Relaxed structures: Na2Ba

In Na2Ba, one Na atom in 24 (site 1 of 2) was replaced by Mg, In or W. All runs used one cell of 36 atoms, in which the atoms and the lattice relaxed.

Na2Ba (P63/mmc), relaxed in r2SCAN:
{"group": "P6_3/mmc", "cell": {"a": 7.406, "c": 11.901}, "sites": [["Ba", "4f", "1/3", "2/3", 0.0612], ["Na", "2a", 0, 0, 0], ["Na", "6h", 0.1686, 0.3373, 0.75]]}

Na2Ba (P63/mmc), relaxed in r2SCAN+SOC:
{"group": "P6_3/mmc", "cell": {"a": 7.406, "c": 11.903}, "sites": [["Ba", "4f", "1/3", "2/3", 0.0611], ["Na", "2a", 0, 0, 0], ["Na", "6h", 0.1686, 0.3373, 0.75]]}

Na2Ba (P63/mmc), relaxed in HSE06:
{"group": "P6_3/mmc", "cell": {"a": 7.423, "c": 11.921}, "sites": [["Ba", "4f", "1/3", "2/3", 0.0614], ["Na", "2a", 0, 0, 0], ["Na", "6h", 0.1692, 0.3383, 0.75]]}

Mg substituting for Na (site 1 of 2) in Na2Ba (P63/mmc), 1 in 24, relaxed in r2SCAN:
{"group": "P-31m", "cell": {"a": 12.719, "c": 11.885}, "sites": [["Ba", "6k", 0, 0.3258, 0.0597], ["Ba", "6k", 0, 0.3324, 0.4393], ["Mg", "1a", 0, 0, 0], ["Na", "1b", 0, 0, 0.5], ["Na", "2c", "1/3", "2/3", 0], ["Na", "2d", "1/3", "2/3", 0.5], ["Na", "6k", 0, 0.1649, 0.7546], ["Na", "12l", 0.1641, 0.4979, 0.7503]]}

Mg substituting for Na (site 1 of 2) in Na2Ba (P63/mmc), 1 in 24, relaxed in PBEsol:
{"group": "P-31m", "cell": {"a": 12.375, "c": 11.677}, "sites": [["Ba", "6k", 0, 0.3257, 0.0603], ["Ba", "6k", 0, 0.3325, 0.4387], ["Mg", "1a", 0, 0, 0], ["Na", "1b", 0, 0, 0.5], ["Na", "2c", "1/3", "2/3", 0], ["Na", "2d", "1/3", "2/3", 0.5], ["Na", "6k", 0, 0.1663, 0.7539], ["Na", "12l", 0.1633, 0.4971, 0.7503]]}

Mg substituting for Na (site 1 of 2) in Na2Ba (P63/mmc), 1 in 24, relaxed in HSE06:
{"group": "P-31m", "cell": {"a": 12.752, "c": 11.904}, "sites": [["Ba", "6k", 0, 0.3258, 0.0599], ["Ba", "6k", 0, 0.3324, 0.4389], ["Mg", "1a", 0, 0, 0], ["Na", "1b", 0, 0, 0.5], ["Na", "2c", "1/3", "2/3", 0], ["Na", "2d", "1/3", "2/3", 0.5], ["Na", "6k", 0, 0.1654, 0.7546], ["Na", "12l", 0.1636, 0.4973, 0.7504]]}

In substituting for Na (site 1 of 2) in Na2Ba (P63/mmc), 1 in 24, relaxed in r2SCAN:
{"group": "P-31m", "cell": {"a": 12.654, "c": 11.842}, "sites": [["Ba", "6k", 0, 0.3185, 0.0582], ["Ba", "6k", 0, 0.3319, 0.4395], ["In", "1a", 0, 0, 0], ["Na", "1b", 0, 0, 0.5], ["Na", "2c", "1/3", "2/3", 0], ["Na", "2d", "1/3", "2/3", 0.5], ["Na", "6k", 0, 0.162, 0.7571], ["Na", "12l", 0.1637, 0.4979, 0.751]]}

In substituting for Na (site 1 of 2) in Na2Ba (P63/mmc), 1 in 24, relaxed in PBEsol:
{"group": "P-31m", "cell": {"a": 12.325, "c": 11.638}, "sites": [["Ba", "6k", 0, 0.3186, 0.0589], ["Ba", "6k", 0, 0.3322, 0.4388], ["In", "1a", 0, 0, 0], ["Na", "1b", 0, 0, 0.5], ["Na", "2c", "1/3", "2/3", 0], ["Na", "2d", "1/3", "2/3", 0.5], ["Na", "6k", 0, 0.1639, 0.7559], ["Na", "12l", 0.163, 0.497, 0.7508]]}

In substituting for Na (site 1 of 2) in Na2Ba (P63/mmc), 1 in 24, relaxed in HSE06:
{"group": "P-31m", "cell": {"a": 12.687, "c": 11.871}, "sites": [["Ba", "6k", 0, 0.3191, 0.0584], ["Ba", "6k", 0, 0.332, 0.4389], ["In", "1a", 0, 0, 0], ["Na", "1b", 0, 0, 0.5], ["Na", "2c", "1/3", "2/3", 0], ["Na", "2d", "1/3", "2/3", 0.5], ["Na", "6k", 0, 0.1629, 0.7567], ["Na", "12l", 0.1634, 0.4971, 0.751]]}

W substituting for Na (site 1 of 2) in Na2Ba (P63/mmc), 1 in 24, relaxed in r2SCAN (doubtful):
{"group": "P-31m", "cell": {"a": 12.448, "c": 11.98}, "sites": [["Ba", "6k", 0, 0.301, 0.0556], ["Ba", "6k", 0, 0.3329, 0.4372], ["Na", "1b", 0, 0, 0.5], ["Na", "2c", "1/3", "2/3", 0], ["Na", "2d", "1/3", "2/3", 0.5], ["Na", "6k", 0, 0.1586, 0.7593], ["Na", "12l", 0.1627, 0.499, 0.7518], ["W", "1a", 0, 0, 0]]}

W substituting for Na (site 1 of 2) in Na2Ba (P63/mmc), 1 in 24, relaxed in PBEsol:
{"group": "P-31m", "cell": {"a": 12.139, "c": 11.737}, "sites": [["Ba", "6k", 0, 0.2981, 0.0563], ["Ba", "6k", 0, 0.3334, 0.4375], ["Na", "1b", 0, 0, 0.5], ["Na", "2c", "1/3", "2/3", 0], ["Na", "2d", "1/3", "2/3", 0.5], ["Na", "6k", 0, 0.1599, 0.7577], ["Na", "12l", 0.1622, 0.498, 0.752], ["W", "1a", 0, 0, 0]]}

W substituting for Na (site 1 of 2) in Na2Ba (P63/mmc), 1 in 24, relaxed in r2SCAN+SOC:
{"group": "P-31m", "cell": {"a": 12.474, "c": 11.96}, "sites": [["Ba", "6k", 0, 0.3043, 0.0562], ["Ba", "6k", 0, 0.3327, 0.4377], ["Na", "1b", 0, 0, 0.5], ["Na", "2c", "1/3", "2/3", 0], ["Na", "2d", "1/3", "2/3", 0.5], ["Na", "6k", 0, 0.1586, 0.7603], ["Na", "12l", 0.1628, 0.4988, 0.7515], ["W", "1a", 0, 0, 0]]}

W substituting for Na (site 1 of 2) in Na2Ba (P63/mmc), 1 in 24, relaxed in HSE06:
{"group": "P-31m", "cell": {"a": 12.479, "c": 12.051}, "sites": [["Ba", "6k", 0, 0.2975, 0.0578], ["Ba", "6k", 0, 0.3334, 0.4368], ["Na", "1b", 0, 0, 0.5], ["Na", "2c", "1/3", "2/3", 0], ["Na", "2d", "1/3", "2/3", 0.5], ["Na", "6k", 0, 0.1592, 0.7604], ["Na", "12l", 0.1626, 0.4983, 0.7512], ["W", "1a", 0, 0, 0]]}
